Relaxed structures: NbTe4

In NbTe4, a fraction x of the Nb atoms was replaced by Ta. Every composition used one cell of 10 atoms with 2 of these sites, and the atoms and the lattice relaxed.

NbTe4 (P4/mcc), relaxed in PBEsol (VASP):
{"group": "P4/mcc", "cell": {"a": 6.487, "c": 6.787}, "sites": [["Nb", "2a", 0, 0, 0.25], ["Te", "8m", 0.1455, 0.3255, 0.5]]}

NbTe4 (P4/mcc), relaxed in PBE (GPAW):
{"group": "P4/mcc", "cell": {"a": 6.599, "c": 6.919}, "sites": [["Nb", "2a", 0, 0, 0.25], ["Te", "8m", 0.1409, 0.3225, 0.5]]}

TaTe4 (P4/mcc), relaxed in PBE (CP2K):
{"group": "P4/mcc", "cell": {"a": 6.69, "c": 6.946}, "sites": [["Ta", "2a", 0, 0, 0.25], ["Te", "8m", 0.1408, 0.3197, 0.5]]}
